Sn2GeSb (Cm)

Sn2GeSb was modelled from Sn2GeSi (Cm; itself made from Sn by substitution) by replacing Si by Sb.

Method
Structure relaxed by PBEsol in the program GPAW. Relaxed separately: the machine-learned potential PET-MAD-S 1.6.

Computing times, on virtual CPUs of a shared server
Method | k-points | One run
PBEsol (GPAW) | 10×10×7 | 4 min on 4 CPUs
MS2 (GPAW) | 10×10×7 | 8.7 min on 8 CPUs
PET-MAD-S 1.6 | n/a | under 1 s on 1 CPU
One run is the wall time to compute the 4-atom cell from scratch, at fixed geometry with those k-points, plus any analysis of its bands, orbitals and charges, which differs between methods.

The density of states is a broadened average over interpolated bands, and can be 20% or more from the value at the Fermi level itself. The Fermi velocity is from interpolated bands, which at times puts it 10 to 20% too low.

Properties
Property | PBEsol | PET-MAD-S 1.6
Formation energy (eV/atom) | 0.047 | 0.179
Volume per atom (Å³) | 25.06 | 26.02
Bulk modulus (GPa) | n/a | 54
Density of states at E_F (states/eV per atom) | 0.45 | n/a
Shear modulus (GPa) | n/a | 20
Debye temperature from elasticity (K) | n/a | 193
Highest phonon at Γ (cm⁻¹) | n/a | 152
Mean Fermi velocity (10⁵ m/s) | 9.4 | n/a

It has no band gap in PBEsol. LAK in the program VASP has no result, as it relaxes the parent to another structure.

Stability
At 0 K, local-orbital PBE+D3 in the program CP2K finds no imaginary vibration at the zone centre. In PBEsol it is unstable against its elements.

Structure
Monoclinic, Cm (No. 8), with a = 6.379 Å, b = 5.756 Å, c = 6.263 Å, β = 119.3°
Sb 2a (0.989, 0, 0.363)
Ge 2a (0.008, 0, 0.924)
Sn 2a (0.463, 0, 0.954), 2a (0.540, 0, 0.508)